Trigonal HgGeS from first principles

The starting structure is a calculated one from the Alexandria database (agm001277829).

The geometry is from r2SCAN (our DFT code, 500 eV cutoff) under symmetry constraints. Single-point runs followed with LDA (VASP). Values from PBEsol (our DFT code) and the machine-learned potential PET-OMat-S follow a separate relaxation.

Computing times, on virtual CPUs of a shared AMD EPYC server
Method | k-points | One run
r2SCAN (our DFT code) | 12×12×5 | 31 s on 1 CPU
r2SCAN (VASP) | 12×12×5 | not given
PBEsol (our DFT code) | 12×12×5 | 26 s on 1 CPU
LDA (VASP) | 12×12×5 | not given
MS1 (VASP) | 12×12×5 | not given
r2SCAN+SOC (our DFT code) | 12×12×5 | 76 s on 1 CPU
HSE06 (our DFT code) | 5×5×2 | 24 s on 1 CPU
PET-OMat-S | n/a | under 1 s on 1 CPU
One run is the wall time to compute the 3-atom cell from scratch, at fixed geometry with those k-points, plus any analysis of its bands, orbitals and charges, which differs between methods. Semilocal runs correct the energies, forces and stresses of HSE06 (our DFT code) for a coarse k-mesh, and a single run's time leaves them out.

Spin-orbit coupling is left out of the properties listed below, though the crystal holds Hg. The formation energy's elemental references include the S8 molecule.

data_HgGeS
_symmetry_space_group_name_H-M 'P3m1'
_symmetry_Int_Tables_number 156
_cell_length_a 3.464
_cell_length_b 3.464
_cell_length_c 7.622
_cell_angle_alpha 90
_cell_angle_beta 90
_cell_angle_gamma 120
loop_
_atom_site_label
_atom_site_fract_x
_atom_site_fract_y
_atom_site_fract_z
S1 0.6667 0.3333 0.5619
Ge1 0.3333 0.6667 0.3855
Hg1 0 0 0.9867

Property | r2SCAN | PBEsol | PET-OMat-S | LDA
Band gap (eV) | 1.23 | 0.32 | n/a | 0.85
Formation energy (eV/atom) | −0.140 | −0.125 | −0.148 | n/a
Volume per atom (Å³) | 26.40 | 24.35 | 28.53 | n/a
Bulk modulus (GPa) | n/a | n/a | 10 | n/a
Highest phonon at Γ (cm⁻¹) | n/a | 374 | 362 | n/a

In r2SCAN the gap is indirect; the valence edge is mainly Hg s.

At 0 K, PBEsol finds almost no stiffness against one strain.